Relaxed structures: BaNiO3

Biaxial strain was applied to BaNiO3 in the (0001) plane. Positive strain is tensile. The atoms and the rest of the lattice relaxed, so that the only stress is the imposed one.

BaNiO3 (P63mc), -1% biaxial strain in the (0001) plane, relaxed in PBEsol:
{"group": "P6_3mc", "cell": {"a": 5.531, "c": 4.804}, "sites": [["Ba", "2b", "1/3", "2/3", 0.0166], ["Ni", "2a", 0, 0, 0.2352], ["O", "6c", 0.1491, 0.2983, 0.4848]]}

BaNiO3 (P63mc), +1% biaxial strain in the (0001) plane, relaxed in PBEsol:
{"group": "P6_3mc", "cell": {"a": 5.643, "c": 4.78}, "sites": [["Ba", "2b", "1/3", "2/3", 0.0249], ["Ni", "2a", 0, 0, 0.2332], ["O", "6c", 0.1471, 0.2941, 0.4827]]}

BaNiO3 (P63mc), +2% biaxial strain in the (0001) plane, relaxed in PBEsol:
{"group": "P6_3mc", "cell": {"a": 5.699, "c": 4.775}, "sites": [["Ba", "2b", "1/3", "2/3", 0.0339], ["Ni", "2a", 0, 0, 0.2311], ["O", "6c", 0.1459, 0.2918, 0.4804]]}

BaNiO3 (P63mc), +2% biaxial strain in the (0001) plane, other dimensions held, relaxed in PBEsol:
{"group": "P6_3mc", "cell": {"a": 5.699, "c": 4.792}, "sites": [["Ba", "2b", "1/3", "2/3", 0.0381], ["Ni", "2a", 0, 0, 0.2301], ["O", "6c", 0.1457, 0.2914, 0.4794]]}
